Relaxed structures: Si2GeSn

In Si2GeSn, every Si atom was replaced by Ta or Pb. Each began in the structure of Si2GeSn, and the atoms and the lattice relaxed within its symmetry.

Si2GeSn (R-3m), relaxed in r2SCAN+SOC (our DFT code):
{"group": "R-3m", "cell": {"a": 4.09, "c": 40.197}, "sites": [["Ge", "6c", 0, 0, 0.0307], ["Si", "6c", 0, 0, 0.2841], ["Si", "6c", 0, 0, 0.471], ["Sn", "6c", 0, 0, 0.2193]]}

Si2GeSn (R-3m), relaxed in TM (VASP):
{"group": "R-3m", "cell": {"a": 4.062, "c": 40.002}, "sites": [["Ge", "6c", 0, 0, 0.0306], ["Si", "6c", 0, 0, 0.2843], ["Si", "6c", 0, 0, 0.471], ["Sn", "6c", 0, 0, 0.2197]]}

Si2GeSn (R-3m), relaxed in HISS (our DFT code):
{"group": "R-3m", "cell": {"a": 4.066, "c": 39.965}, "sites": [["Ge", "6c", 0, 0, 0.0307], ["Si", "6c", 0, 0, 0.2839], ["Si", "6c", 0, 0, 0.4709], ["Sn", "6c", 0, 0, 0.2193]]}

Si2GeSn (R-3m), relaxed in LDA (CP2K):
{"group": "R-3m", "cell": {"a": 4.033, "c": 39.586}, "sites": [["Ge", "6c", 0, 0, 0.0307], ["Si", "6c", 0, 0, 0.2839], ["Si", "6c", 0, 0, 0.4708], ["Sn", "6c", 0, 0, 0.2193]]}

Pb2GeSn (R-3m), relaxed in r2SCAN+SOC (our DFT code):
{"group": "R-3m", "cell": {"a": 4.628, "c": 45.571}, "sites": [["Ge", "6c", 0, 0, 0.027], ["Pb", "6c", 0, 0, 0.2875], ["Pb", "6c", 0, 0, 0.4672], ["Sn", "6c", 0, 0, 0.2232]]}

Pb2GeSn (R-3m), relaxed in TM (VASP):
{"group": "R-3m", "cell": {"a": 4.595, "c": 45.528}, "sites": [["Ge", "6c", 0, 0, 0.0269], ["Pb", "6c", 0, 0, 0.2876], ["Pb", "6c", 0, 0, 0.4674], ["Sn", "6c", 0, 0, 0.2235]]}

Pb2GeSn (R-3m), relaxed in HSE06 (our DFT code):
{"group": "R-3m", "cell": {"a": 4.625, "c": 45.518}, "sites": [["Ge", "6c", 0, 0, 0.0272], ["Pb", "6c", 0, 0, 0.2873], ["Pb", "6c", 0, 0, 0.4672], ["Sn", "6c", 0, 0, 0.2231]]}

Pb2GeSn (R-3m), relaxed in HISS (our DFT code):
{"group": "R-3m", "cell": {"a": 4.59, "c": 44.981}, "sites": [["Ge", "6c", 0, 0, 0.0273], ["Pb", "6c", 0, 0, 0.2873], ["Pb", "6c", 0, 0, 0.4672], ["Sn", "6c", 0, 0, 0.2228]]}

Pb2GeSn (R-3m), relaxed in LDA (CP2K):
{"group": "R-3m", "cell": {"a": 4.49, "c": 44.21}, "sites": [["Ge", "6c", 0, 0, 0.0274], ["Pb", "6c", 0, 0, 0.2868], ["Pb", "6c", 0, 0, 0.4675], ["Sn", "6c", 0, 0, 0.2227]]}
